Tl2Na2PBr (P4mm)

This crystal was modelled from Cs2Na2PBr (P4mm; itself made from CsNaSe by substitution) by replacing Cs by Tl.

The geometry is from PBE (VASP, 450 eV cutoff) under symmetry constraints. Single-point runs followed with the hybrid HSE06@PBE (GPAW). Values from the machine-learned potential PET-MAD-S 1.6 follow a separate relaxation.

Computing times, on virtual CPUs of a shared server
Method | k-points | One run
PBE (VASP) | 5×5×3 | not given
MS2 (GPAW) | 5×5×3 | 86 s on 2 CPUs
HSE06@PBE (GPAW) | 3×3×2 | 35 s on 2 CPUs
PET-MAD-S 1.6 | n/a | under 1 s on 1 CPU
One run is the wall time to compute the 6-atom cell from scratch, at fixed geometry with those k-points, plus any analysis of its bands, orbitals and charges, which differs between methods.

A machine-learned potential finds that this structure, once disturbed, distorts and gains at least 63 meV per atom. The HSE06@PBE k-mesh misses a band edge, which was reached by a step of 0.46 eV along the PBE bands. Spin-orbit coupling is left out of the properties listed below, though the crystal holds Tl. The formation energy's elemental references include the Br2 molecule and orthorhombic P.

The crystal is tetragonal (P4mm). Its primitive cell in JSON:
{"lattice_angstrom": [[4.9425, 0.0, 0.0], [0.0, 4.9425, 0.0], [0.0, 0.0, 7.4346]], "species": ["Na", "Na", "P", "Br", "Tl", "Tl"], "fractional": [[0.5, 0.0, 0.9819], [0.0, 0.5, 0.9819], [0.0, 0.0, 0.7756], [0.5, 0.5, 0.1964], [0.5, 0.5, 0.6487], [0.0, 0.0, 0.4155]]}

Property | PBE | HSE06@PBE | PET-MAD-S 1.6
Band gap (eV) | 0.27 | 0.77 | n/a
Formation energy (eV/atom) | −0.451 | n/a | −0.584
Volume per atom (Å³) | 30.27 | n/a | 29.65
Highest TO phonon at Γ (cm⁻¹) | 233 | n/a | 260

Local-orbital LDA in the program SIESTA disagrees on the volume per atom, giving 26.11 Å³.

At 0 K, PBE finds it unstable, with imaginary vibration at the zone centre (down to 58i cm⁻¹).